Relaxed structures: HfNb2TiC4

Biaxial strain was applied to HfNb2TiC4 in the (100) plane. Positive strain is tensile. Indices refer to the conventional cell of the ordered crystal (C2/m). On the hexagonal axes of the simpler crystal in which Ti and Hf aren't told apart, (100) is of the type {0001}. The atoms and the rest of the lattice relaxed, so that the only stress is the imposed one.

HfNb2TiC4 (C2/m), relaxed in r2SCAN (VASP):
{"group": "C2/m", "cell": {"a": 10.529, "b": 3.17, "c": 5.49, "beta": 100.0}, "sites": [["C", "4i", 0.1247, 0.5, 0.8813], ["C", "4i", 0.1266, 0, 0.3688], ["Hf", "2d", 0, 0.5, 0.5], ["Nb", "4i", 0.2493, 0.5, 0.2464], ["Ti", "2a", 0, 0, 0]]}

HfNb2TiC4 (C2/m), relaxed in LDA (SIESTA):
{"group": "C2/m", "cell": {"a": 10.406, "b": 3.134, "c": 5.426, "beta": 99.97}, "sites": [["C", "4i", 0.124, 0.5, 0.8816], ["C", "4i", 0.1266, 0, 0.3684], ["Hf", "2d", 0, 0.5, 0.5], ["Nb", "4i", 0.2497, 0, 0.7528], ["Ti", "2a", 0, 0, 0]]}

HfNb2TiC4 (C2/m), -0.5% biaxial strain in the (100) plane, relaxed in r2SCAN (VASP):
{"group": "C2/m", "cell": {"a": 10.558, "b": 3.155, "c": 5.463, "beta": 99.92}, "sites": [["C", "4i", 0.1246, 0.5, 0.8813], ["C", "4i", 0.1266, 0, 0.3688], ["Hf", "2d", 0, 0.5, 0.5], ["Nb", "4i", 0.2495, 0.5, 0.2467], ["Ti", "2a", 0, 0, 0]]}

HfNb2TiC4 (C2/m), -0.5% biaxial strain in the (100) plane, relaxed in PBEsol (Quantum ESPRESSO):
{"group": "C2/m", "cell": {"a": 10.489, "b": 3.133, "c": 5.425, "beta": 99.9}, "sites": [["C", "4i", 0.1242, 0.5, 0.8818], ["C", "4i", 0.1268, 0, 0.3683], ["Hf", "2d", 0, 0.5, 0.5], ["Nb", "4i", 0.2499, 0, 0.7529], ["Ti", "2a", 0, 0, 0]]}

HfNb2TiC4 (C2/m), -0.5% biaxial strain in the (100) plane, relaxed in LDA (SIESTA):
{"group": "C2/m", "cell": {"a": 10.438, "b": 3.119, "c": 5.399, "beta": 99.89}, "sites": [["C", "4i", 0.1238, 0.5, 0.8816], ["C", "4i", 0.1266, 0, 0.3684], ["Hf", "2d", 0, 0.5, 0.5], ["Nb", "4i", 0.2496, 0, 0.7525], ["Ti", "2a", 0, 0, 0]]}

HfNb2TiC4 (C2/m), -1% biaxial strain in the (100) plane, relaxed in r2SCAN (VASP):
{"group": "C2/m", "cell": {"a": 10.587, "b": 3.139, "c": 5.435, "beta": 99.84}, "sites": [["C", "4i", 0.1245, 0.5, 0.8814], ["C", "4i", 0.1266, 0, 0.3688], ["Hf", "2d", 0, 0.5, 0.5], ["Nb", "4i", 0.2496, 0.5, 0.2469], ["Ti", "2a", 0, 0, 0]]}

HfNb2TiC4 (C2/m), -1% biaxial strain in the (100) plane, relaxed in PBEsol (Quantum ESPRESSO):
{"group": "C2/m", "cell": {"a": 10.521, "b": 3.118, "c": 5.398, "beta": 99.82}, "sites": [["C", "4i", 0.1241, 0.5, 0.8819], ["C", "4i", 0.1268, 0, 0.3683], ["Hf", "2d", 0, 0.5, 0.5], ["Nb", "4i", 0.2498, 0, 0.7527], ["Ti", "2a", 0, 0, 0]]}

HfNb2TiC4 (C2/m), -1% biaxial strain in the (100) plane, relaxed in LDA (SIESTA):
{"group": "C2/m", "cell": {"a": 10.47, "b": 3.103, "c": 5.372, "beta": 99.81}, "sites": [["C", "4i", 0.1237, 0.5, 0.8817], ["C", "4i", 0.1265, 0, 0.3683], ["Hf", "2d", 0, 0.5, 0.5], ["Nb", "4i", 0.2495, 0, 0.7523], ["Ti", "2a", 0, 0, 0]]}

HfNb2TiC4 (C2/m), -1.5% biaxial strain in the (100) plane, relaxed in r2SCAN (VASP):
{"group": "C2/m", "cell": {"a": 10.617, "b": 3.123, "c": 5.408, "beta": 99.76}, "sites": [["C", "4i", 0.1243, 0.5, 0.8814], ["C", "4i", 0.1266, 0, 0.3688], ["Hf", "2d", 0, 0.5, 0.5], ["Nb", "4i", 0.2497, 0.5, 0.2472], ["Ti", "2a", 0, 0, 0]]}

HfNb2TiC4 (C2/m), -1.5% biaxial strain in the (100) plane, relaxed in PBEsol (Quantum ESPRESSO):
{"group": "C2/m", "cell": {"a": 10.553, "b": 3.102, "c": 5.371, "beta": 99.73}, "sites": [["C", "4i", 0.1239, 0.5, 0.8819], ["C", "4i", 0.1268, 0, 0.3682], ["Hf", "2d", 0, 0.5, 0.5], ["Nb", "4i", 0.2496, 0, 0.7525], ["Ti", "2a", 0, 0, 0]]}

HfNb2TiC4 (C2/m), -1.5% biaxial strain in the (100) plane, relaxed in LDA (SIESTA):
{"group": "C2/m", "cell": {"a": 10.502, "b": 3.087, "c": 5.345, "beta": 99.73}, "sites": [["C", "4i", 0.1236, 0.5, 0.8817], ["C", "4i", 0.1265, 0, 0.3682], ["Hf", "2d", 0, 0.5, 0.5], ["Nb", "4i", 0.2494, 0, 0.7521], ["Ti", "2a", 0, 0, 0]]}

HfNb2TiC4 (C2/m), -1.5% biaxial strain in the (100) plane, other dimensions held, relaxed in r2SCAN (VASP):
{"group": "C2/m", "cell": {"a": 10.524, "b": 3.123, "c": 5.408, "beta": 99.85}, "sites": [["C", "4i", 0.1242, 0.5, 0.8815], ["C", "4i", 0.1266, 0, 0.3686], ["Hf", "2d", 0, 0.5, 0.5], ["Nb", "4i", 0.2498, 0.5, 0.2471], ["Ti", "2a", 0, 0, 0]]}

HfNb2TiC4 (C2/m), -1.5% biaxial strain in the (100) plane, other dimensions held, relaxed in PBEsol (Quantum ESPRESSO):
{"group": "C2/m", "cell": {"a": 10.453, "b": 3.102, "c": 5.371, "beta": 99.83}, "sites": [["C", "4i", 0.1238, 0.5, 0.882], ["C", "4i", 0.1267, 0, 0.3681], ["Hf", "2d", 0, 0.5, 0.5], ["Nb", "4i", 0.2496, 0, 0.7526], ["Ti", "2a", 0, 0, 0]]}

HfNb2TiC4 (C2/m), -1.5% biaxial strain in the (100) plane, other dimensions held, relaxed in LDA (SIESTA):
{"group": "C2/m", "cell": {"a": 10.401, "b": 3.087, "c": 5.345, "beta": 99.82}, "sites": [["C", "4i", 0.1235, 0.5, 0.8818], ["C", "4i", 0.1265, 0, 0.3681], ["Hf", "2d", 0, 0.5, 0.5], ["Nb", "4i", 0.2493, 0, 0.7522], ["Ti", "2a", 0, 0, 0]]}
